Computed properties of Li2YBiS4 (C2/m)

Li2YBiS4 was modelled from Li2LuBiS4 (C2/m; itself made from RbBiS2 by substitution) by replacing Lu by Y.

Method
Structure relaxed by PBEsol in the program VASP. Also run on that structure: the hybrid HSE06@PBE (GPAW). Relaxed separately: the machine-learned potential SevenNet-l3i5+D3(BJ) and LAK (VASP).

Computing times, on virtual CPUs of a shared server
Method | k-points | One run
PBEsol (VASP) | 7×4×7 | not given
LAK (VASP) | 7×4×7 | not given
HSE06@PBE (GPAW) | 4×2×4 | 4.1 min on 2 CPUs
SevenNet-l3i5+D3(BJ) | n/a | under 1 s on 1 CPU
One run is the wall time to compute the 8-atom cell from scratch, at fixed geometry with those k-points, plus any analysis of its bands, orbitals and charges, which differs between methods.

Spin-orbit coupling is left out of the properties listed below, though the crystal holds Bi. The formation energy's elemental references include the S8 molecule. In PBEsol, the valence edge lies off the points of symmetry and was only roughly located, which at times puts the hole mass 10% or more off.

Structure
The crystal is monoclinic (C2/m). Its primitive cell in extended XYZ format, in Å:
8
Lattice="0 3.8895 0 -1.0376 0 6.7076 6.2268 -1.9448 -0.1694" pbc="T T T"
Li 2.804 1.945 1.6
Li 2.385 0 4.939
S 1.19 0 2.514
S 4.456 0 0.759
S 0.733 1.945 5.78
S 3.999 1.945 4.025
Y -0.519 1.945 3.354
Bi 0 0 0

Li has 6 S at 2.69 to 2.73 Å; Y has 6 S at 2.72 to 2.73 Å; Bi has 6 S at 2.78 to 2.79 Å.

Properties
Band gap (eV): PBEsol gives 1.95, HSE06@PBE gives 2.63, LAK gives 2.70
Formation energy (eV/atom): PBEsol gives −1.342, SevenNet-l3i5+D3(BJ) gives −1.434, LAK gives −1.491
Volume per atom (Å³): PBEsol gives 20.22, SevenNet-l3i5+D3(BJ) gives 20.03, LAK gives 21.72
Bulk modulus (GPa): SevenNet-l3i5+D3(BJ) gives 51
Harmonic-mean electron mass (m_e): PBEsol gives 0.379
Harmonic-mean hole mass (m_e): PBEsol gives 0.91

In PBEsol the gap is indirect; the valence edge is mainly S p.

Stability
At 0 K, PBEsol in the program GPAW finds no imaginary vibration at the zone centre.